Orthorhombic Ti3Ir2ZnGaAl2 from first principles

Ti3Ir2ZnGaAl2 was derived from Ti3Ir2CuGaAl2 (Amm2) by replacing Cu by Zn.

We optimised the atoms and lattice with plane-wave r2SCAN in our DFT code, keeping the symmetry. For comparison we relaxed it with the hybrid HSE06 (our DFT code).

Computing times, on virtual CPUs of a shared AMD EPYC server
Method | k-points | One run
r2SCAN (our DFT code) | 11×5×5 | 73 s on 1 CPU
r2SCAN (VASP) | 11×5×5 | not given
HSE06 (our DFT code) | 10×5×5 | 67 s on 6 CPUs
One run is the wall time to compute the 9-atom cell from scratch, at fixed geometry with those k-points, plus any analysis of its bands, orbitals and charges, which differs between methods.

HSE06 tends to make a metal's bands too wide and its moments too large, so a GGA is often nearer to measurement.

The crystal is orthorhombic, Amm2 (No. 38), with a = 2.975 Å, b = 12.560 Å, c = 7.267 Å. Its sites are Al 4e (1/2, 0.3558, 0.258); Ti 2a (0, 0, 0.993), 4d (0, 0.1876, 0.420); Zn 2a (0, 0, 0.612); Ga 2b (1/2, 0, 0.322); Ir 4e (1/2, 0.1696, 0.109).

Method | Formation energy (eV/atom) | Volume per atom (Å³)
r2SCAN | −0.685 | 15.08
HSE06 | −0.710 | 15.03

It has no band gap in r2SCAN, and the states at the Fermi level are mainly Ti d. It has none in HSE06 either.

At 0 K, PBEsol in our DFT code finds no imaginary vibration in a supercell of 144 atoms, though the machine-learned potential SevenNet-l3i5 finds it unstable, with imaginary vibration in a supercell of 36 atoms (down to 40i cm⁻¹).